Trigonal Al4TeSeS2 from first principles

This crystal was derived from In4TeSeS2 (R3m; itself made from InSe by substitution) by replacing In by Al.

PBE+D3(BJ): plane-wave DFT (Quantum ESPRESSO), gave the structure
SevenNet-0+D3(BJ): machine-learned potential, relaxed for itself

Computing times, on virtual CPUs of a shared server
Method | k-points | One run
PBE+D3(BJ) (Quantum ESPRESSO) | 8×8×8 | 1.8 min on 6 CPUs
SevenNet-0+D3(BJ) | n/a | under 1 s on 1 CPU
One run is the wall time to compute the 8-atom cell from scratch, at fixed geometry with those k-points, plus any analysis of its bands, orbitals and charges, which differs between methods.

Spin-orbit coupling is left out of the properties listed below, though the crystal holds Te. The formation energy's elemental references include the S8 molecule.

Method | Band gap (eV) | Formation energy (eV/atom) | Volume per atom (Å³) | Bulk modulus (GPa)
PBE+D3(BJ) | 0.33 | −0.644 | 24.25 | n/a
SevenNet-0+D3(BJ) | n/a | −0.636 | 23.94 | 24

In PBE+D3(BJ) the gap is indirect; the valence edge is mainly Te p.

At 0 K, SevenNet-0+D3(BJ) finds a vibration that is very soft or unstable.

The crystal is trigonal (R3m). Its primitive cell in POSCAR format:
Al4TeSeS2
1.0
3.2254 0 1.8622
-3.2254 0 1.8622
2.1502 -16.1491 0
S Se Al Te
2 1 4 1
Direct
0.4118 0.5882 0.7647
0.9078 0.0922 0.2765
0.8104 0.1896 0.5688
0.0581 0.9419 0.8258
0.0054 0.9946 0.9838
0.5541 0.4459 0.3376
0.5013 0.4987 0.4961
0.3088 0.6912 0.0736